Relaxed structures from a DFT study of P on O's site in ZnInGaO4 (R3m); ordered model, (3 Ga + 1 Zn)-coordinated O site

They can include metastable forms, forms that only their symmetry keeps from distorting, and reference structures, such as a clean host or a free molecule. Many lattices were held, and may come from another functional.

A supercell with the defect (9 Ga, 9 In, 35 O, 1 P and 9 Zn atoms, charge -1), relaxed in r2SCAN:
63
Lattice="-4.9757 -8.6182 0 -9.9514 0 0 3.3171 -3.8303 -8.603" pbc="T T T"
Zn -8.269 -12.432 -8.586
Zn -9.925 -9.561 -8.587
Zn -6.637 -9.576 -8.584
Zn -6.639 -3.831 -8.564
O -4.963 -10.527 -8.067
O -1.674 -10.484 -8.12
O -6.624 -7.651 -8.067
O -3.293 -7.645 -8.076
O -0.032 -7.63 -8.078
O -4.945 -4.824 -8.119
O -1.65 -4.829 -8.078
O 1.616 -4.811 -8.112
O -8.282 -10.526 -8.011
O -9.914 -9.515 -6.157
O -8.318 -6.782 -6.161
O -3.245 -3.83 -6.158
O -0.081 -3.814 -6.162
Ga -8.29 -10.532 -6.064
Ga -4.97 -10.53 -6.081
Ga -11.62 -10.318 -6.101
O -6.624 -9.571 -6.093
O -3.369 -9.515 -6.148
Ga -9.967 -7.652 -6.068
Ga -6.628 -7.658 -6.081
Ga -3.31 -7.657 -6.056
O -4.948 -6.779 -6.147
O -1.666 -6.709 -6.075
Ga -8.482 -4.897 -6.105
Ga -4.794 -4.904 -6.1
Ga -1.658 -4.807 -6.068
P -6.637 -3.832 -5.686
O -11.617 -10.18 -4.106
O -9.955 -7.659 -4.117
O -3.32 -7.662 -4.098
O -6.63 -7.649 -4.129
O -8.612 -4.972 -4.124
O -4.675 -4.97 -4.104
O -1.658 -4.793 -4.117
O -3.322 -1.919 -4.135
O 0.013 -1.918 -4.129
In -6.632 -3.83 -3.2
In -6.627 -9.572 -3.089
In -13.266 -9.546 -2.984
In -9.953 -9.545 -3.015
In -11.606 -6.702 -3.04
In -8.317 -6.715 -3.016
In -4.948 -6.716 -2.983
In -9.973 -3.846 -3.015
In -3.291 -3.848 -3.014
O -5.008 -2.891 -2.056
O -8.275 -8.625 -1.994
O -4.995 -8.63 -1.955
O -6.644 -5.696 -2.043
O -8.253 -2.906 -2.042
O -1.655 -2.854 -1.994
O -11.595 -8.564 -1.92
O -9.984 -5.764 -1.918
O -3.262 -5.76 -1.921
Zn -6.648 -5.709 -0.063
Zn -8.27 -2.9 -0.062
Zn -4.989 -2.879 -0.084
Zn -8.313 -8.612 -0.018
Zn -1.664 -2.891 -0.018

A supercell with the defect (25 Ga, 25 In, 99 O, 1 P and 25 Zn atoms, charge -1), relaxed in r2SCAN:
175
Lattice="-8.2929 -4.7879 8.603 0 9.5758 8.603 -8.2929 4.7879 -8.603" pbc="T T T"
Zn -8.294 4.787 -8.552
Ga -10.161 3.71 -6.08
Ga -6.427 3.71 -6.08
Ga -8.294 6.944 -6.08
P -8.294 4.788 -5.641
O -10.306 3.626 -4.108
O -6.282 3.626 -4.108
O -8.294 7.112 -4.108
In -8.294 4.787 -3.159
In -13.281 1.908 -3.036
In -9.99 1.885 -3.014
In -6.597 1.885 -3.014
In -3.306 1.908 -3.036
In -11.656 4.769 -3.014
In -4.932 4.77 -3.014
In -9.959 7.708 -3.014
In -6.628 7.708 -3.014
In -8.294 10.546 -3.036
O -8.294 2.904 -2.035
O -9.924 5.729 -2.035
O -6.663 5.729 -2.035
O -11.674 2.836 -1.918
O -4.913 2.836 -1.918
O -8.294 8.691 -1.918
Zn -8.294 2.887 -0.059
Zn -9.94 5.738 -0.059
Zn -6.648 5.738 -0.059
Zn -11.624 2.865 0.024
Zn -4.963 2.865 0.024
Zn -8.294 8.633 0.024
O -9.934 1.919 0.543
O -6.653 1.919 0.543
O -11.599 4.801 0.543
O -8.294 4.787 0.541
O -4.989 4.801 0.543
O -9.958 7.643 0.543
O -6.629 7.643 0.543
O -13.28 1.908 0.569
O -3.307 1.908 0.569
O -8.294 10.546 0.569
Ga -11.545 -0.971 2.535
Ga -8.294 -0.964 2.532
Ga -5.043 -0.971 2.535
O -13.15 0 2.465
O -9.92 0.014 2.497
O -6.667 0.015 2.497
O -3.438 0 2.465
Ga -13.274 1.912 2.533
Ga -9.944 1.923 2.516
Ga -6.643 1.923 2.516
Ga -3.313 1.912 2.533
O -11.601 2.878 2.495
O -8.294 2.883 2.513
O -4.986 2.878 2.495
O -14.868 2.975 2.465
O -1.72 2.975 2.465
Ga -11.599 4.791 2.516
Ga -8.294 4.788 2.513
Ga -4.988 4.791 2.516
Ga -14.906 4.852 2.535
Ga -1.681 4.852 2.535
O -9.943 5.74 2.513
O -6.644 5.74 2.513
O -13.24 5.765 2.498
O -3.347 5.766 2.497
Ga -9.949 7.649 2.516
Ga -6.638 7.649 2.516
Ga -13.275 7.663 2.532
Ga -3.312 7.664 2.532
O -11.614 8.583 2.497
O -8.294 8.607 2.495
O -4.973 8.583 2.497
Ga -11.655 10.482 2.535
Ga -8.294 10.538 2.533
Ga -4.932 10.483 2.535
O -10.011 11.387 2.465
O -6.576 11.387 2.465
O -11.54 -0.971 4.488
O -8.294 -0.969 4.486
O -5.048 -0.971 4.487
O -13.274 1.912 4.475
O -9.95 1.915 4.471
O -6.637 1.915 4.471
O -3.313 1.912 4.475
O -11.609 4.789 4.471
O -8.294 4.787 4.473
O -4.978 4.789 4.471
O -14.903 4.856 4.488
O -1.684 4.856 4.487
O -13.279 7.666 4.486
O -9.953 7.658 4.471
O -6.634 7.658 4.471
O -3.308 7.666 4.486
O -11.658 10.478 4.487
O -8.294 10.538 4.475
O -4.93 10.478 4.487
In -11.611 2.872 5.529
In -8.294 2.876 5.541
In -4.976 2.872 5.529
In -9.949 5.743 5.541
In -6.639 5.743 5.541
In -8.294 8.618 5.529
In -8.294 -2.876 5.598
In -9.938 -0.002 5.562
In -6.65 -0.002 5.562
In -13.263 5.759 5.562
In -3.324 5.759 5.562
In -14.931 8.619 5.598
In -11.619 8.606 5.562
In -4.968 8.606 5.562
In -1.656 8.619 5.598
O -9.946 -1.907 6.634
O -6.641 -1.907 6.634
O -11.602 0.973 6.618
O -8.294 0.974 6.612
O -4.986 0.973 6.618
O -13.251 3.83 6.618
O -9.952 3.83 6.606
O -6.635 3.83 6.606
O -3.336 3.83 6.618
O -14.917 6.703 6.634
O -11.596 6.694 6.612
O -8.294 6.703 6.606
O -4.991 6.694 6.612
O -1.67 6.703 6.634
O -13.265 9.566 6.634
O -9.943 9.56 6.618
O -6.644 9.56 6.618
O -3.323 9.566 6.634
Zn -9.967 -1.884 8.605
Zn -6.621 -1.884 8.605
Zn -11.618 0.972 8.592
Zn -8.294 0.983 8.587
Zn -4.969 0.972 8.592
Zn -13.26 3.816 8.592
Zn -9.947 3.833 8.579
Zn -6.64 3.833 8.579
Zn -3.327 3.816 8.592
Zn -14.907 6.674 8.605
Zn -11.588 6.69 8.587
Zn -8.293 6.697 8.579
Zn -4.999 6.69 8.587
Zn -1.68 6.674 8.604
Zn -13.234 9.572 8.605
Zn -9.935 9.574 8.592
Zn -6.652 9.574 8.592
Zn -3.353 9.572 8.604
O -8.294 -2.82 9.125
O -9.952 0.053 9.147
O -6.635 0.053 9.147
O -13.223 5.718 9.147
O -3.364 5.718 9.147
O -14.881 8.591 9.124
O -11.564 8.591 9.147
O -5.023 8.591 9.147
O -1.706 8.591 9.124
O -11.595 2.881 9.155
O -8.293 2.891 9.163
O -4.992 2.881 9.155
O -9.936 5.736 9.163
O -6.651 5.736 9.163
O -8.294 8.6 9.155
O -8.294 0.982 11.122
Ga -8.293 2.888 11.146
O -9.951 3.83 11.122
O -6.636 3.83 11.122
Ga -9.939 5.738 11.146
Ga -6.648 5.737 11.146
O -11.589 6.69 11.122
O -8.293 6.702 11.122
O -4.998 6.69 11.122
O -8.294 2.893 13.104
O -9.935 5.735 13.104
O -6.653 5.735 13.104
O -8.294 4.787 15.269

A supercell with the defect (9 Ga, 9 In, 35 O, 1 P and 9 Zn atoms, charge -1), relaxed in HSE06:
63
Lattice="-4.9688 -8.6062 0 -9.9376 0 0 3.3125 -3.825 -8.6122" pbc="T T T"
Zn -8.262 -12.416 -8.596
Zn -9.916 -9.55 -8.597
Zn -6.632 -9.565 -8.59
Zn -6.632 -3.826 -8.577
O -4.959 -10.515 -8.06
O -1.674 -10.476 -8.112
O -6.618 -7.641 -8.06
O -3.293 -7.637 -8.077
O -0.031 -7.623 -8.076
O -4.944 -4.815 -8.111
O -1.65 -4.82 -8.076
O 1.615 -4.803 -8.105
O -8.275 -10.514 -8.002
O -8.312 -6.773 -6.153
O -0.084 -3.813 -6.154
Ga -8.282 -10.52 -6.061
Ga -4.965 -10.518 -6.077
Ga -11.606 -10.306 -6.099
O -6.617 -9.558 -6.088
O -9.906 -9.501 -6.148
O -3.364 -9.501 -6.14
Ga -9.955 -7.643 -6.064
Ga -6.622 -7.648 -6.077
Ga -3.309 -7.648 -6.052
O -4.94 -6.77 -6.14
O -1.666 -6.701 -6.077
Ga -8.473 -4.892 -6.102
Ga -4.791 -4.898 -6.098
Ga -1.659 -4.801 -6.064
O -3.243 -3.83 -6.149
P -6.631 -3.829 -5.649
O -11.603 -10.164 -4.1
O -3.313 -7.651 -4.095
O -9.947 -7.647 -4.112
O -6.624 -7.642 -4.126
O -8.607 -4.97 -4.118
O -4.667 -4.966 -4.099
O -1.658 -4.792 -4.112
O -3.319 -1.917 -4.133
O 0.008 -1.917 -4.126
In -6.623 -3.825 -3.178
In -6.62 -9.56 -3.092
In -13.249 -9.533 -2.993
In -9.943 -9.532 -3.02
In -11.592 -6.693 -3.036
In -8.309 -6.707 -3.021
In -4.942 -6.708 -2.993
In -9.962 -3.843 -3.021
In -3.288 -3.845 -3.02
O -4.998 -2.886 -2.06
O -8.266 -8.614 -2.003
O -4.988 -8.618 -1.968
O -6.636 -5.694 -2.047
O -8.248 -2.9 -2.047
O -1.655 -2.852 -2.002
O -11.583 -8.554 -1.926
O -9.972 -5.758 -1.921
O -3.261 -5.754 -1.926
Zn -6.64 -5.705 -0.059
Zn -8.263 -2.895 -0.059
Zn -4.983 -2.875 -0.078
Zn -8.303 -8.602 -0.018
Zn -1.664 -2.887 -0.019

A supercell with the defect (9 Ga, 9 In, 35 O, 1 P and 9 Zn atoms, charge -1), relaxed in PBEsol:
63
Lattice="-4.9748 -8.6167 0 -9.9497 0 0 3.3166 -3.8296 -8.5971" pbc="T T T"
Zn -8.269 -12.43 -8.577
Zn -9.925 -9.559 -8.578
Zn -6.638 -9.575 -8.571
Zn -6.64 -3.831 -8.544
O -4.965 -10.527 -8.054
O -1.676 -10.483 -8.113
O -6.625 -7.651 -8.053
O -3.296 -7.645 -8.065
O -0.034 -7.63 -8.069
O -4.946 -4.823 -8.112
O -1.652 -4.829 -8.068
O 1.613 -4.811 -8.106
O -8.283 -10.525 -7.998
O -8.32 -6.782 -6.151
O -0.083 -3.816 -6.152
Ga -8.29 -10.532 -6.051
Ga -4.971 -10.53 -6.067
Ga -11.62 -10.316 -6.099
O -6.624 -9.57 -6.08
O -9.917 -9.514 -6.147
O -3.37 -9.515 -6.137
Ga -9.967 -7.651 -6.057
Ga -6.629 -7.657 -6.067
O -4.949 -6.778 -6.136
O -1.669 -6.71 -6.065
Ga -8.483 -4.898 -6.102
Ga -4.794 -4.905 -6.097
Ga -1.66 -4.808 -6.057
O -3.247 -3.833 -6.148
Ga -3.313 -7.658 -6.043
P -6.638 -3.832 -5.676
O -11.619 -10.194 -4.095
O -9.956 -7.658 -4.106
O -3.322 -7.663 -4.086
O -6.631 -7.648 -4.115
O -8.601 -4.966 -4.112
O -4.689 -4.966 -4.093
O -1.661 -4.794 -4.106
O -3.325 -1.92 -4.123
O 0.011 -1.92 -4.115
In -6.633 -3.831 -3.191
In -6.628 -9.572 -3.078
In -13.266 -9.547 -2.972
In -9.955 -9.547 -3.006
In -11.606 -6.702 -3.031
In -8.318 -6.715 -3.006
In -4.951 -6.716 -2.971
In -9.973 -3.847 -3.006
In -3.295 -3.848 -3.005
O -8.276 -8.625 -1.986
O -6.647 -5.698 -2.031
O -8.256 -2.907 -2.031
O -5.008 -2.892 -2.045
O -1.657 -2.855 -1.986
O -11.595 -8.565 -1.915
O -4.996 -8.63 -1.943
O -9.983 -5.764 -1.91
O -3.264 -5.76 -1.915
Zn -6.652 -5.708 -0.056
Zn -8.271 -2.902 -0.056
Zn -4.991 -2.88 -0.077
Zn -8.316 -8.61 -0.013
Zn -1.665 -2.893 -0.013
